Tetragonal Nb2Al3Co3 from first principles

Nb2Al3Co3 was derived from Nb2Ru3Co3 (P-4m2; itself made from NbRu3 by substitution) by replacing Ru by Al.

VASP relaxed the cell in PBEsol, with PBE PAW potentials (Al, Co, Nb_sv), a 450 eV cutoff, Gaussian smearing of 0.1 eV. A copy was also relaxed with the machine-learned potential MACE-MPA-0.

Computing times, on virtual CPUs of a shared server
Method | k-points | One run
PBEsol (VASP) | 10×10×5 | 3.1 min on 2 CPUs
MACE-MPA-0 | n/a | under 1 s on 1 CPU
One run is the wall time to compute the 8-atom cell from scratch, at fixed geometry with those k-points, plus any analysis of its bands, orbitals and charges, which differs between methods.

The density of states is a broadened average over interpolated bands, and can be 20% or more from the value at the Fermi level itself. Bulk Nb2Al3Co3 was computed with parallel spins. At its relaxed geometry under PBEsol, the lower of two antiparallel starts ends within 15 meV per magnetic atom, so the true order is left open.

The crystal is tetragonal (P-4m2). Its primitive cell in extended XYZ format, in Å:
8
Lattice="3.7276 0 0 0 0 -3.7276 0 7.7568 0" pbc="T T T"
Co 1.864 1.958 0
Co 1.864 3.878 -1.864
Co 0 5.799 -1.864
Nb 0 0 0
Nb 0 3.878 0
Al 1.864 0 -1.864
Al 0 1.996 -1.864
Al 1.864 5.761 0

Property | Method and value
Formation energy (eV/atom) | PBEsol gives −0.212, MACE-MPA-0 gives −0.234
Spin moment per atom (μB) | PBEsol gives 0.23
Volume per atom (Å³) | PBEsol gives 13.47, MACE-MPA-0 gives 13.85
Bulk modulus (GPa) | MACE-MPA-0 gives 150
Density of states at E_F (states/eV per atom) | PBEsol gives 1.10

It has no band gap in PBEsol, and the states at the Fermi level are mainly Co d and Nb d. In Quantum ESPRESSO, PBEsol gives a spin moment per atom of 0.29 μB.

At 0 K, MACE-MPA-0 finds no imaginary vibration in a supercell of 32 atoms.